Relaxed structures: Sr2PbO4

A uniaxial stress strained Sr2PbO4 along [100]. Positive strain is tensile. The atoms and the rest of the lattice relaxed, so that the only stress is the imposed one.

Sr2PbO4 (Pbam), -1.5% uniaxial strain along [100], relaxed in PBEsol (VASP):
{"group": "Pbam", "cell": {"a": 6.058, "b": 10.166, "c": 3.513}, "sites": [["O", "4g", 0.1335, 0.8063, 0], ["O", "4h", 0.2277, 0.05, 0.5], ["Pb", "2a", 0, 0, 0], ["Sr", "4h", 0.0737, 0.3195, 0.5]]}

Sr2PbO4 (Pbam), -0.75% uniaxial strain along [100], relaxed in PBEsol (VASP):
{"group": "Pbam", "cell": {"a": 6.104, "b": 10.127, "c": 3.51}, "sites": [["O", "4g", 0.1336, 0.8058, 0], ["O", "4h", 0.2268, 0.0506, 0.5], ["Pb", "2a", 0, 0, 0], ["Sr", "4h", 0.0742, 0.3192, 0.5]]}

Sr2PbO4 (Pbam), +0.75% uniaxial strain along [100], relaxed in PBEsol (VASP):
{"group": "Pbam", "cell": {"a": 6.196, "b": 10.049, "c": 3.506}, "sites": [["O", "4g", 0.1334, 0.8048, 0], ["O", "4h", 0.2252, 0.0517, 0.5], ["Pb", "2a", 0, 0, 0], ["Sr", "4h", 0.0758, 0.3186, 0.5]]}

Sr2PbO4 (Pbam), +1.5% uniaxial strain along [100], relaxed in PBEsol (VASP):
{"group": "Pbam", "cell": {"a": 6.243, "b": 10.013, "c": 3.504}, "sites": [["O", "4g", 0.133, 0.8042, 0], ["O", "4h", 0.2243, 0.0521, 0.5], ["Pb", "2a", 0, 0, 0], ["Sr", "4h", 0.0769, 0.3182, 0.5]]}

Sr2PbO4 (Pbam), +1.5% uniaxial strain along [100], other dimensions held, relaxed in PBEsol (VASP):
{"group": "Pbam", "cell": {"a": 6.243, "b": 10.087, "c": 3.508}, "sites": [["O", "4g", 0.1328, 0.805, 0], ["O", "4h", 0.2246, 0.0516, 0.5], ["Pb", "2a", 0, 0, 0], ["Sr", "4h", 0.0764, 0.3182, 0.5]]}
